Relaxed structures: Ba2ZrGeO6

In Ba2ZrGeO6, one Ge atom in 4 was replaced by Al, Ti or Ga. All runs used one cell of 40 atoms, in which the atoms and the lattice relaxed.

Ba2ZrGeO6 (Fm-3m), relaxed in r2SCAN+D3(BJ)-ATM:
{"group": "Fm-3m", "cell": {"a": 8.072}, "sites": [["Ba", "8c", 0.25, 0.25, 0.25], ["Ge", "4b", 0, 0, 0.5], ["O", "24e", 0, 0, 0.2606], ["Zr", "4a", 0, 0, 0]]}

Ba2ZrGeO6 (Fm-3m), relaxed in r2SCANh:
{"group": "Fm-3m", "cell": {"a": 8.065}, "sites": [["Ba", "8c", 0.25, 0.25, 0.25], ["Ge", "4b", 0, 0, 0.5], ["O", "24e", 0, 0, 0.2608], ["Zr", "4a", 0, 0, 0]]}

Al substituting for Ge in Ba2ZrGeO6 (Fm-3m), 1 in 4, spin-polarized, relaxed in r2SCAN:
{"group": "Pm-3m", "cell": {"a": 8.095}, "sites": [["Al", "1b", 0.5, 0.5, 0.5], ["Ba", "8g", 0.2519, 0.2519, 0.2519], ["Ge", "3d", 0, 0, 0.5], ["O", "6e", 0, 0, 0.2607], ["O", "6f", 0.2577, 0.5, 0.5], ["O", "12h", 0, 0.2382, 0.5], ["Zr", "1a", 0, 0, 0], ["Zr", "3c", 0, 0.5, 0.5]]}

Al substituting for Ge in Ba2ZrGeO6 (Fm-3m), 1 in 4, spin-polarized, relaxed in PBEsol:
{"group": "Pm-3m", "cell": {"a": 8.058}, "sites": [["Al", "1b", 0.5, 0.5, 0.5], ["Ba", "8g", 0.2521, 0.2521, 0.2521], ["Ge", "3d", 0, 0, 0.5], ["O", "6e", 0, 0, 0.26], ["O", "6f", 0.2576, 0.5, 0.5], ["O", "12h", 0, 0.2392, 0.5], ["Zr", "1a", 0, 0, 0], ["Zr", "3c", 0, 0.5, 0.5]]}

Al substituting for Ge in Ba2ZrGeO6 (Fm-3m), 1 in 4, spin-polarized, relaxed in r2SCAN+D3(BJ)-ATM:
{"group": "Pm-3m", "cell": {"a": 8.078}, "sites": [["Al", "1b", 0.5, 0.5, 0.5], ["Ba", "8g", 0.2517, 0.2517, 0.2517], ["Ge", "3d", 0, 0, 0.5], ["O", "6e", 0, 0, 0.2607], ["O", "6f", 0.2579, 0.5, 0.5], ["O", "12h", 0, 0.2384, 0.5], ["Zr", "1a", 0, 0, 0], ["Zr", "3c", 0, 0.5, 0.5]]}

Ti substituting for Ge in Ba2ZrGeO6 (Fm-3m), 1 in 4, relaxed in r2SCAN:
{"group": "Pm-3m", "cell": {"a": 8.115}, "sites": [["Ba", "8g", 0.2495, 0.2495, 0.2495], ["Ge", "3d", 0, 0, 0.5], ["O", "6e", 0, 0, 0.2603], ["O", "6f", 0.2569, 0.5, 0.5], ["O", "12h", 0, 0.239, 0.5], ["Ti", "1b", 0.5, 0.5, 0.5], ["Zr", "1a", 0, 0, 0], ["Zr", "3c", 0, 0.5, 0.5]]}

Ti substituting for Ge in Ba2ZrGeO6 (Fm-3m), 1 in 4, relaxed in PBEsol:
{"group": "Pm-3m", "cell": {"a": 8.077}, "sites": [["Ba", "8g", 0.2497, 0.2497, 0.2497], ["Ge", "3d", 0, 0, 0.5], ["O", "6e", 0, 0, 0.2596], ["O", "6f", 0.2569, 0.5, 0.5], ["O", "12h", 0, 0.2399, 0.5], ["Ti", "1b", 0.5, 0.5, 0.5], ["Zr", "1a", 0, 0, 0], ["Zr", "3c", 0, 0.5, 0.5]]}

Ti substituting for Ge in Ba2ZrGeO6 (Fm-3m), 1 in 4, relaxed in r2SCAN+D3(BJ)-ATM:
{"group": "Pm-3m", "cell": {"a": 8.098}, "sites": [["Ba", "8g", 0.2495, 0.2495, 0.2495], ["Ge", "3d", 0, 0, 0.5], ["O", "6e", 0, 0, 0.2603], ["O", "6f", 0.2569, 0.5, 0.5], ["O", "12h", 0, 0.239, 0.5], ["Ti", "1b", 0.5, 0.5, 0.5], ["Zr", "1a", 0, 0, 0], ["Zr", "3c", 0, 0.5, 0.5]]}

Ti substituting for Ge in Ba2ZrGeO6 (Fm-3m), 1 in 4, relaxed in r2SCANh:
{"group": "Pm-3m", "cell": {"a": 8.092}, "sites": [["Ba", "8g", 0.2494, 0.2494, 0.2494], ["Ge", "3d", 0, 0, 0.5], ["O", "6e", 0, 0, 0.2604], ["O", "6f", 0.2569, 0.5, 0.5], ["O", "12h", 0, 0.2388, 0.5], ["Ti", "1b", 0.5, 0.5, 0.5], ["Zr", "1a", 0, 0, 0], ["Zr", "3c", 0, 0.5, 0.5]]}

Ti substituting for Ge in Ba2ZrGeO6 (Fm-3m), 1 in 4, relaxed in HSE06:
{"group": "Pm-3m", "cell": {"a": 8.088}, "sites": [["Ba", "8g", 0.2494, 0.2494, 0.2494], ["Ge", "3d", 0, 0, 0.5], ["O", "6e", 0, 0, 0.26], ["O", "6f", 0.2569, 0.5, 0.5], ["O", "12h", 0, 0.2392, 0.5], ["Ti", "1b", 0.5, 0.5, 0.5], ["Zr", "1a", 0, 0, 0], ["Zr", "3c", 0, 0.5, 0.5]]}

Ga substituting for Ge in Ba2ZrGeO6 (Fm-3m), 1 in 4, spin-polarized, relaxed in r2SCAN:
{"group": "Pm-3m", "cell": {"a": 8.118}, "sites": [["Ba", "8g", 0.2514, 0.2514, 0.2514], ["Ga", "1b", 0.5, 0.5, 0.5], ["Ge", "3d", 0, 0, 0.5], ["O", "6e", 0, 0, 0.2604], ["O", "6f", 0.2531, 0.5, 0.5], ["O", "12h", 0, 0.2377, 0.5], ["Zr", "1a", 0, 0, 0], ["Zr", "3c", 0, 0.5, 0.5]]}

Ga substituting for Ge in Ba2ZrGeO6 (Fm-3m), 1 in 4, spin-polarized, relaxed in PBEsol:
{"group": "Pm-3m", "cell": {"a": 8.082}, "sites": [["Ba", "8g", 0.2516, 0.2516, 0.2516], ["Ga", "1b", 0.5, 0.5, 0.5], ["Ge", "3d", 0, 0, 0.5], ["O", "6e", 0, 0, 0.2597], ["O", "6f", 0.253, 0.5, 0.5], ["O", "12h", 0, 0.2387, 0.5], ["Zr", "1a", 0, 0, 0], ["Zr", "3c", 0, 0.5, 0.5]]}

Ga substituting for Ge in Ba2ZrGeO6 (Fm-3m), 1 in 4, spin-polarized, relaxed in r2SCAN+D3(BJ)-ATM:
{"group": "Pm-3m", "cell": {"a": 8.102}, "sites": [["Ba", "8g", 0.2515, 0.2515, 0.2515], ["Ga", "1b", 0.5, 0.5, 0.5], ["Ge", "3d", 0, 0, 0.5], ["O", "6e", 0, 0, 0.2603], ["O", "6f", 0.2532, 0.5, 0.5], ["O", "12h", 0, 0.2378, 0.5], ["Zr", "1a", 0, 0, 0], ["Zr", "3c", 0, 0.5, 0.5]]}
